Relaxed structures: AuCuGa2O4

In AuCuGa2O4, one Cu atom in 4 was replaced by Ni, Ag or Pt. All runs used one cell of 32 atoms, in which the atoms and the lattice relaxed.

AuCuGa2O4 (P-6m2), relaxed in BEEF-vdW (VASP):
{"group": "P-6m2", "cell": {"a": 3.048, "c": 12.085}, "sites": [["Au", "1d", "1/3", "2/3", 0.5], ["Cu", "1a", 0, 0, 0], ["Ga", "2i", "2/3", "1/3", 0.2404], ["O", "2g", 0, 0, 0.1563], ["O", "2h", "1/3", "2/3", 0.3232]]}

AuCuGa2O4 (P-6m2), relaxed in HSE12s (VASP):
{"group": "P-6m2", "cell": {"a": 2.988, "c": 11.797}, "sites": [["Au", "1d", "1/3", "2/3", 0.5], ["Cu", "1a", 0, 0, 0], ["Ga", "2i", "2/3", "1/3", 0.2413], ["O", "2g", 0, 0, 0.1571], ["O", "2h", "1/3", "2/3", 0.3245]]}

Ni substituting for Cu in AuCuGa2O4 (P-6m2), 1 in 4, spin-polarized, relaxed in r2SCAN (our DFT code):
{"group": "P-6m2", "cell": {"a": 5.962, "c": 11.894}, "sites": [["Au", "1f", "2/3", "1/3", 0.5], ["Au", "3k", 0.1668, 0.3336, 0.5], ["Cu", "3j", 0.0009, 0.5005, 0], ["Ga", "2h", "1/3", "2/3", 0.2405], ["Ga", "6n", 0.3328, 0.1664, 0.2401], ["Ni", "1a", 0, 0, 0], ["O", "2g", 0, 0, 0.1569], ["O", "2i", "2/3", "1/3", 0.3233], ["O", "6n", 0.0003, 0.5001, 0.1553], ["O", "6n", 0.167, 0.334, 0.3239]]}

Ni substituting for Cu in AuCuGa2O4 (P-6m2), 1 in 4, spin-polarized, relaxed in PBEsol (our DFT code):
{"group": "P-6m2", "cell": {"a": 5.96, "c": 11.861}, "sites": [["Au", "1f", "2/3", "1/3", 0.5], ["Au", "3k", 0.1667, 0.3335, 0.5], ["Cu", "3j", 0.001, 0.5005, 0], ["Ga", "2h", "1/3", "2/3", 0.2409], ["Ga", "6n", 0.3328, 0.1664, 0.2402], ["Ni", "1a", 0, 0, 0], ["O", "2g", 0, 0, 0.1556], ["O", "2i", "2/3", "1/3", 0.3242], ["O", "6n", 0.0003, 0.5001, 0.155], ["O", "6n", 0.1668, 0.3336, 0.3247]]}

Ni substituting for Cu in AuCuGa2O4 (P-6m2), 1 in 4, spin-polarized, relaxed in BEEF-vdW (VASP):
{"group": "P-6m2", "cell": {"a": 6.087, "c": 12.102}, "sites": [["Au", "1f", "2/3", "1/3", 0.5], ["Au", "3k", 0.1668, 0.3335, 0.5], ["Cu", "3j", 0.0013, 0.5007, 0], ["Ga", "2h", "1/3", "2/3", 0.2408], ["Ga", "6n", 0.3328, 0.1664, 0.2402], ["Ni", "1a", 0, 0, 0], ["O", "2g", 0, 0, 0.1567], ["O", "2i", "2/3", "1/3", 0.3228], ["O", "6n", 0.0003, 0.5002, 0.1558], ["O", "6n", 0.1669, 0.3338, 0.3233]]}

Ni substituting for Cu in AuCuGa2O4 (P-6m2), 1 in 4, spin-polarized, relaxed in HSE06 (our DFT code):
{"group": "P-6m2", "cell": {"a": 5.992, "c": 11.85}, "sites": [["Au", "1f", "2/3", "1/3", 0.5], ["Au", "3k", 0.1669, 0.3338, 0.5], ["Cu", "3j", 0.0021, 0.5011, 0], ["Ga", "2h", "1/3", "2/3", 0.2413], ["Ga", "6n", 0.3327, 0.1664, 0.241], ["Ni", "1a", 0, 0, 0], ["O", "2g", 0, 0, 0.1586], ["O", "2i", "2/3", "1/3", 0.3239], ["O", "6n", 0.0004, 0.5002, 0.1561], ["O", "6n", 0.1672, 0.3343, 0.3246]]}

Ni substituting for Cu in AuCuGa2O4 (P-6m2), 1 in 4, spin-polarized, relaxed in HSE12s (VASP):
{"group": "P-6m2", "cell": {"a": 5.972, "c": 11.814}, "sites": [["Au", "1f", "2/3", "1/3", 0.5], ["Au", "3k", 0.1669, 0.3339, 0.5], ["Cu", "3j", 0.0001, 0.5001, 0], ["Ga", "2h", "1/3", "2/3", 0.2415], ["Ga", "6n", 0.3327, 0.1664, 0.2416], ["Ni", "1a", 0, 0, 0], ["O", "2g", 0, 0, 0.1595], ["O", "2i", "2/3", "1/3", 0.3242], ["O", "6n", 0.0002, 0.5001, 0.1566], ["O", "6n", 0.1673, 0.3345, 0.3249]]}

Ag substituting for Cu in AuCuGa2O4 (P-6m2), 1 in 4, relaxed in r2SCAN (our DFT code):
{"group": "P-6m2", "cell": {"a": 5.975, "c": 12.005}, "sites": [["Ag", "1a", 0, 0, 0], ["Au", "1f", "2/3", "1/3", 0.5], ["Au", "3k", 0.1677, 0.3354, 0.5], ["Cu", "3j", 0.5016, 0.0031, 0], ["Ga", "2h", "1/3", "2/3", 0.2401], ["Ga", "6n", 0.3343, 0.1672, 0.2438], ["O", "2g", 0, 0, 0.1686], ["O", "2i", "2/3", "1/3", 0.3247], ["O", "6n", 0.1688, 0.3376, 0.3257], ["O", "6n", 0.5004, 0.0009, 0.1561]]}

Ag substituting for Cu in AuCuGa2O4 (P-6m2), 1 in 4, relaxed in PBEsol (our DFT code):
{"group": "P-6m2", "cell": {"a": 5.974, "c": 11.968}, "sites": [["Ag", "1a", 0, 0, 0], ["Au", "1f", "2/3", "1/3", 0.5], ["Au", "3k", 0.1677, 0.3354, 0.5], ["Cu", "3j", 0.5015, 0.003, 0], ["Ga", "2h", "1/3", "2/3", 0.2401], ["Ga", "6n", 0.3345, 0.1672, 0.2439], ["O", "2g", 0, 0, 0.1676], ["O", "2i", "2/3", "1/3", 0.3256], ["O", "6n", 0.1687, 0.3374, 0.3264], ["O", "6n", 0.5005, 0.001, 0.1556]]}

Ag substituting for Cu in AuCuGa2O4 (P-6m2), 1 in 4, relaxed in BEEF-vdW (VASP):
{"group": "P-6m2", "cell": {"a": 6.1, "c": 12.211}, "sites": [["Ag", "1a", 0, 0, 0], ["Au", "1f", "2/3", "1/3", 0.5], ["Au", "3k", 0.1677, 0.3354, 0.5], ["Cu", "3j", 0.5017, 0.0033, 0], ["Ga", "2h", "1/3", "2/3", 0.2406], ["Ga", "6n", 0.3342, 0.1671, 0.2438], ["O", "2g", 0, 0, 0.1689], ["O", "2i", "2/3", "1/3", 0.3241], ["O", "6n", 0.1687, 0.3375, 0.3253], ["O", "6n", 0.5003, 0.0007, 0.1567]]}

Ag substituting for Cu in AuCuGa2O4 (P-6m2), 1 in 4, relaxed in HSE06 (our DFT code):
{"group": "P-6m2", "cell": {"a": 6.0, "c": 11.956}, "sites": [["Ag", "1a", 0, 0, 0], ["Au", "1f", "2/3", "1/3", 0.5], ["Au", "3k", 0.1676, 0.3353, 0.5], ["Cu", "3j", 0.5008, 0.0017, 0], ["Ga", "2h", "1/3", "2/3", 0.241], ["Ga", "6n", 0.3344, 0.1672, 0.2444], ["O", "2g", 0, 0, 0.1689], ["O", "2i", "2/3", "1/3", 0.3253], ["O", "6n", 0.1687, 0.3373, 0.3262], ["O", "6n", 0.5004, 0.0007, 0.157]]}

Ag substituting for Cu in AuCuGa2O4 (P-6m2), 1 in 4, relaxed in HSE12s (VASP):
{"group": "P-6m2", "cell": {"a": 5.98, "c": 11.915}, "sites": [["Ag", "1a", 0, 0, 0], ["Au", "1f", "2/3", "1/3", 0.5], ["Au", "3k", 0.1676, 0.3352, 0.5], ["Cu", "3j", 0.5008, 0.0016, 0], ["Ga", "2h", "1/3", "2/3", 0.2415], ["Ga", "6n", 0.3343, 0.1672, 0.2447], ["O", "2g", 0, 0, 0.169], ["O", "2i", "2/3", "1/3", 0.3256], ["O", "6n", 0.1686, 0.3372, 0.3265], ["O", "6n", 0.5003, 0.0007, 0.1577]]}

Pt substituting for Cu in AuCuGa2O4 (P-6m2), 1 in 4, spin-polarized, relaxed in r2SCAN (our DFT code):
{"group": "P-6m2", "cell": {"a": 5.951, "c": 12.013}, "sites": [["Au", "1f", "2/3", "1/3", 0.5], ["Au", "3k", 0.1673, 0.3346, 0.5], ["Cu", "3j", 0.5006, 0.0013, 0], ["Ga", "2h", "1/3", "2/3", 0.2409], ["Ga", "6n", 0.3348, 0.1674, 0.243], ["O", "2g", 0, 0, 0.1659], ["O", "2i", "2/3", "1/3", 0.3251], ["O", "6n", 0.168, 0.336, 0.3257], ["O", "6n", 0.5004, 0.0007, 0.1566], ["Pt", "1a", 0, 0, 0]]}

Pt substituting for Cu in AuCuGa2O4 (P-6m2), 1 in 4, spin-polarized, relaxed in PBEsol (our DFT code):
{"group": "P-6m2", "cell": {"a": 5.949, "c": 11.976}, "sites": [["Au", "1f", "2/3", "1/3", 0.5], ["Au", "3k", 0.1673, 0.3346, 0.5], ["Cu", "3j", 0.5006, 0.0013, 0], ["Ga", "2h", "1/3", "2/3", 0.2408], ["Ga", "6n", 0.335, 0.1675, 0.2431], ["O", "2g", 0, 0, 0.1654], ["O", "2i", "2/3", "1/3", 0.3265], ["O", "6n", 0.1678, 0.3357, 0.3271], ["O", "6n", 0.5004, 0.0007, 0.1567], ["Pt", "1a", 0, 0, 0]]}

Pt substituting for Cu in AuCuGa2O4 (P-6m2), 1 in 4, spin-polarized, relaxed in BEEF-vdW (VASP):
{"group": "P-6m2", "cell": {"a": 6.077, "c": 12.212}, "sites": [["Au", "1f", "2/3", "1/3", 0.5], ["Au", "3k", 0.1672, 0.3344, 0.5], ["Cu", "3j", 0.5008, 0.0015, 0], ["Ga", "2h", "1/3", "2/3", 0.2411], ["Ga", "6n", 0.3347, 0.1674, 0.2431], ["O", "2g", 0, 0, 0.1656], ["O", "2i", "2/3", "1/3", 0.3247], ["O", "6n", 0.1678, 0.3356, 0.3253], ["O", "6n", 0.5004, 0.0007, 0.1573], ["Pt", "1a", 0, 0, 0]]}

Pt substituting for Cu in AuCuGa2O4 (P-6m2), 1 in 4, spin-polarized, relaxed in HSE06 (our DFT code):
{"group": "P-6m2", "cell": {"a": 5.977, "c": 11.953}, "sites": [["Au", "1f", "2/3", "1/3", 0.5], ["Au", "3k", 0.1673, 0.3346, 0.5], ["Cu", "3j", 0.5006, 0.0012, 0], ["Ga", "2h", "1/3", "2/3", 0.2417], ["Ga", "6n", 0.3347, 0.1674, 0.2435], ["O", "2g", 0, 0, 0.1661], ["O", "2i", "2/3", "1/3", 0.3255], ["O", "6n", 0.1679, 0.3358, 0.3262], ["O", "6n", 0.5003, 0.0006, 0.1574], ["Pt", "1a", 0, 0, 0]]}

Pt substituting for Cu in AuCuGa2O4 (P-6m2), 1 in 4, spin-polarized, relaxed in HSE12s (VASP):
{"group": "P-6m2", "cell": {"a": 5.958, "c": 11.913}, "sites": [["Au", "1f", "2/3", "1/3", 0.5], ["Au", "3k", 0.1673, 0.3345, 0.5], ["Cu", "3j", 0.5002, 0.0005, 0], ["Ga", "2h", "1/3", "2/3", 0.2421], ["Ga", "6n", 0.3347, 0.1674, 0.2437], ["O", "2g", 0, 0, 0.1664], ["O", "2i", "2/3", "1/3", 0.3258], ["O", "6n", 0.1678, 0.3357, 0.3265], ["O", "6n", 0.5002, 0.0005, 0.158], ["Pt", "1a", 0, 0, 0]]}
